Computed properties of IrNi3Si8 (P4/mmm)

IrNi3Si8 was derived from CoNi3Si8 (P4/mmm; itself made from NiSi2 by substitution) by replacing Co by Ir.

We optimised the atoms and lattice with plane-wave PBE in Quantum ESPRESSO, keeping the symmetry. For comparison we relaxed it with the machine-learned potential SevenNet-l3i5.

Computing times, on virtual CPUs of a shared server
Method | k-points | One run
PBE (Quantum ESPRESSO) | 9×9×3 | 1.8 min on 8 CPUs
SevenNet-l3i5 | n/a | 1.1 s on 1 CPU
One run is the wall time to compute the 12-atom cell from scratch, at fixed geometry with those k-points, plus any analysis of its bands, orbitals and charges, which differs between methods.

The density of states is a broadened average over interpolated bands, and can be 20% or more from the value at the Fermi level itself. The properties listed below are for a state with no moment on Ni.

The crystal is tetragonal (P4/mmm). Its primitive cell in POSCAR format:
IrNi3Si8
1.0
3.9157 0 0
0 3.9157 0
0 0 10.8977
Si Ir Ni
8 1 3
Direct
0 0.5 0.6354
0 0.5 0.3646
0.5 0 0.3646
0.5 0 0.1212
0 0.5 0.1212
0 0.5 0.8788
0.5 0 0.8788
0.5 0 0.6354
0.5 0.5 0.5
0 0 0.7612
0 0 0.2388
0.5 0.5 0

Property | PBE | SevenNet-l3i5
Formation energy (eV/atom) | −0.392 | −0.405
Volume per atom (Å³) | 13.92 | 13.92
Bulk modulus (GPa) | n/a | 165
Density of states within 0.4 eV of E_F (states/eV per atom) | 0.22 | n/a

It has no band gap in PBE. The tight-binding model GFN1-xTB disagrees on the volume per atom, giving 15.35 Å³.

At 0 K, SevenNet-l3i5 finds no imaginary vibration in a supercell of 48 atoms.